Relaxed structures: GaAl3AsSb3

In GaAl3AsSb3, every Ga atom was replaced by B or In. Each began in the structure of GaAl3AsSb3, and the atoms and the lattice relaxed within its symmetry.

GaAl3AsSb3 (P3m1), relaxed in SCAN (VASP):
{"group": "P3m1", "cell": {"a": 4.268, "c": 14.075}, "sites": [["Al", "1a", 0, 0, 0.2539], ["Al", "1c", "2/3", "1/3", 0.5115], ["Al", "1c", "2/3", "1/3", 0.9966], ["As", "1c", "2/3", "1/3", 0.6873], ["Ga", "1a", 0, 0, 0.7408], ["Sb", "1a", 0, 0, 0.4436], ["Sb", "1a", 0, 0, 0.9299], ["Sb", "1c", "2/3", "1/3", 0.1866]]}

GaAl3AsSb3 (P3m1), relaxed in SCAN+rVV10 (VASP):
{"group": "P3m1", "cell": {"a": 4.259, "c": 14.051}, "sites": [["Al", "1a", 0, 0, 0.2541], ["Al", "1c", "2/3", "1/3", 0.5116], ["Al", "1c", "2/3", "1/3", 0.9966], ["As", "1c", "2/3", "1/3", 0.6874], ["Ga", "1a", 0, 0, 0.7405], ["Sb", "1a", 0, 0, 0.4437], ["Sb", "1a", 0, 0, 0.9297], ["Sb", "1c", "2/3", "1/3", 0.1866]]}

BAl3AsSb3 (P3m1), unstable to distortion according to a learned potential, relaxed in PBEsol (VASP):
{"group": "P3m1", "cell": {"a": 4.12, "c": 13.789}, "sites": [["Al", "1a", 0, 0, 0.2552], ["Al", "1c", "2/3", "1/3", 0.5239], ["Al", "1c", "2/3", "1/3", 0.9868], ["As", "1c", "2/3", "1/3", 0.703], ["B", "1a", 0, 0, 0.7446], ["Sb", "1a", 0, 0, 0.4469], ["Sb", "1a", 0, 0, 0.9108], ["Sb", "1c", "2/3", "1/3", 0.1789]]}

BAl3AsSb3 (P3m1), unstable to distortion according to a learned potential, relaxed in SCAN+rVV10 (VASP):
{"group": "P3m1", "cell": {"a": 4.127, "c": 13.759}, "sites": [["Al", "1a", 0, 0, 0.2548], ["Al", "1c", "2/3", "1/3", 0.523], ["Al", "1c", "2/3", "1/3", 0.987], ["As", "1c", "2/3", "1/3", 0.7019], ["B", "1a", 0, 0, 0.7453], ["Sb", "1a", 0, 0, 0.4469], ["Sb", "1a", 0, 0, 0.9119], ["Sb", "1c", "2/3", "1/3", 0.1794]]}

InAl3AsSb3 (P3m1), relaxed in r2SCAN (VASP):
{"group": "P3m1", "cell": {"a": 4.346, "c": 14.301}, "sites": [["Al", "1a", 0, 0, 0.2538], ["Al", "1c", "2/3", "1/3", 0.0021], ["Al", "1c", "2/3", "1/3", 0.5056], ["As", "1c", "2/3", "1/3", 0.6781], ["In", "1a", 0, 0, 0.7404], ["Sb", "1a", 0, 0, 0.4413], ["Sb", "1a", 0, 0, 0.939], ["Sb", "1c", "2/3", "1/3", 0.1899]]}

InAl3AsSb3 (P3m1), relaxed in PBEsol (VASP):
{"group": "P3m1", "cell": {"a": 4.335, "c": 14.254}, "sites": [["Al", "1a", 0, 0, 0.2537], ["Al", "1c", "2/3", "1/3", 0.0019], ["Al", "1c", "2/3", "1/3", 0.5055], ["As", "1c", "2/3", "1/3", 0.6788], ["In", "1a", 0, 0, 0.7405], ["Sb", "1a", 0, 0, 0.4413], ["Sb", "1a", 0, 0, 0.9387], ["Sb", "1c", "2/3", "1/3", 0.1898]]}

InAl3AsSb3 (P3m1), relaxed in SCAN (VASP):
{"group": "P3m1", "cell": {"a": 4.337, "c": 14.268}, "sites": [["Al", "1a", 0, 0, 0.2542], ["Al", "1c", "2/3", "1/3", 0.0019], ["Al", "1c", "2/3", "1/3", 0.5058], ["As", "1c", "2/3", "1/3", 0.6783], ["In", "1a", 0, 0, 0.7399], ["Sb", "1a", 0, 0, 0.4417], ["Sb", "1a", 0, 0, 0.9384], ["Sb", "1c", "2/3", "1/3", 0.19]]}

InAl3AsSb3 (P3m1), relaxed in SCAN+rVV10 (VASP):
{"group": "P3m1", "cell": {"a": 4.328, "c": 14.245}, "sites": [["Al", "1a", 0, 0, 0.2543], ["Al", "1c", "2/3", "1/3", 0.0019], ["Al", "1c", "2/3", "1/3", 0.5059], ["As", "1c", "2/3", "1/3", 0.6784], ["In", "1a", 0, 0, 0.7399], ["Sb", "1a", 0, 0, 0.4417], ["Sb", "1a", 0, 0, 0.9382], ["Sb", "1c", "2/3", "1/3", 0.19]]}

InAl3AsSb3 (P3m1), held on the lattice of GaAl3AsSb3, relaxed in r2SCAN (VASP):
{"group": "P3m1", "cell": {"a": 4.275, "c": 14.093}, "sites": [["Al", "1a", 0, 0, 0.2538], ["Al", "1c", "2/3", "1/3", 0.0022], ["Al", "1c", "2/3", "1/3", 0.5057], ["As", "1c", "2/3", "1/3", 0.6783], ["In", "1a", 0, 0, 0.7407], ["Sb", "1a", 0, 0, 0.441], ["Sb", "1a", 0, 0, 0.9388], ["Sb", "1c", "2/3", "1/3", 0.1896]]}

InAl3AsSb3 (P3m1), held on the lattice of GaAl3AsSb3, relaxed in PBEsol (VASP):
{"group": "P3m1", "cell": {"a": 4.265, "c": 14.06}, "sites": [["Al", "1a", 0, 0, 0.2537], ["Al", "1c", "2/3", "1/3", 0.0019], ["Al", "1c", "2/3", "1/3", 0.5057], ["As", "1c", "2/3", "1/3", 0.6789], ["In", "1a", 0, 0, 0.7409], ["Sb", "1a", 0, 0, 0.4411], ["Sb", "1a", 0, 0, 0.9384], ["Sb", "1c", "2/3", "1/3", 0.1895]]}

InAl3AsSb3 (P3m1), held on the lattice of GaAl3AsSb3, relaxed in SCAN+rVV10 (VASP):
{"group": "P3m1", "cell": {"a": 4.259, "c": 14.054}, "sites": [["Al", "1a", 0, 0, 0.2537], ["Al", "1c", "2/3", "1/3", 0.0018], ["Al", "1c", "2/3", "1/3", 0.5057], ["As", "1c", "2/3", "1/3", 0.6786], ["In", "1a", 0, 0, 0.7418], ["Sb", "1a", 0, 0, 0.4408], ["Sb", "1a", 0, 0, 0.9385], ["Sb", "1c", "2/3", "1/3", 0.1892]]}
